Crystal record: Ga2In2N3As (Pm)

This crystal was derived from Ga2Al2N3P (Pm; itself made from GaN by substitution) by replacing Al by In, then replacing P by As.

The DFT code relaxed the cell in LDA, with the DFT code's soft PAW datasets, plane waves to 420 eV, Gaussian smearing of 0.1 eV. A copy was also relaxed with the machine-learned potential PET-OMAD-S.

Computing times, on virtual CPUs of a shared Intel Xeon (Granite Rapids) server
Method | k-points | One run
LDA | 7×11×6 | 3.8 min on 1 CPU
r2SCAN+SOC | 7×11×6 | 12 min on 2 CPUs
HSE06 | 4×6×4 | 6.2 min on 2 CPUs
PET-OMAD-S | n/a | under 1 s on 1 CPU
One run is the wall time to compute the 8-atom cell from scratch, at fixed geometry with those k-points, plus any analysis of its bands, orbitals and charges, which differs between methods.

The density of states is a broadened average over interpolated bands, and can be 20% or more from the value at the Fermi level itself.

The crystal is monoclinic (Pm). Its primitive cell in POSCAR format:
Ga2In2N3As
1.0
0 -0.0761 5.866
3.4145 0 0
0 6.1772 -0.0143
N In As Ga
3 2 1 2
Direct
0.1095 0.5 0.1548
0.6487 0.5 0.8306
0.103 0 0.6795
0.4698 0.5 0.1228
0.474 0 0.7024
0.6579 0 0.3496
0.9816 0.5 0.8302
0.0555 0 0.3301

Method | Formation energy (eV/atom) | Volume per atom (Å³) | Bulk modulus (GPa) | Density of states at E_F (states/eV per atom)
LDA | −0.048 | 15.47 | n/a | 0.11
PET-OMAD-S | 0.036 | 15.94 | 104 | n/a

It has no band gap in LDA.

At 0 K, PET-OMAD-S finds no imaginary vibration in a supercell of 16 atoms.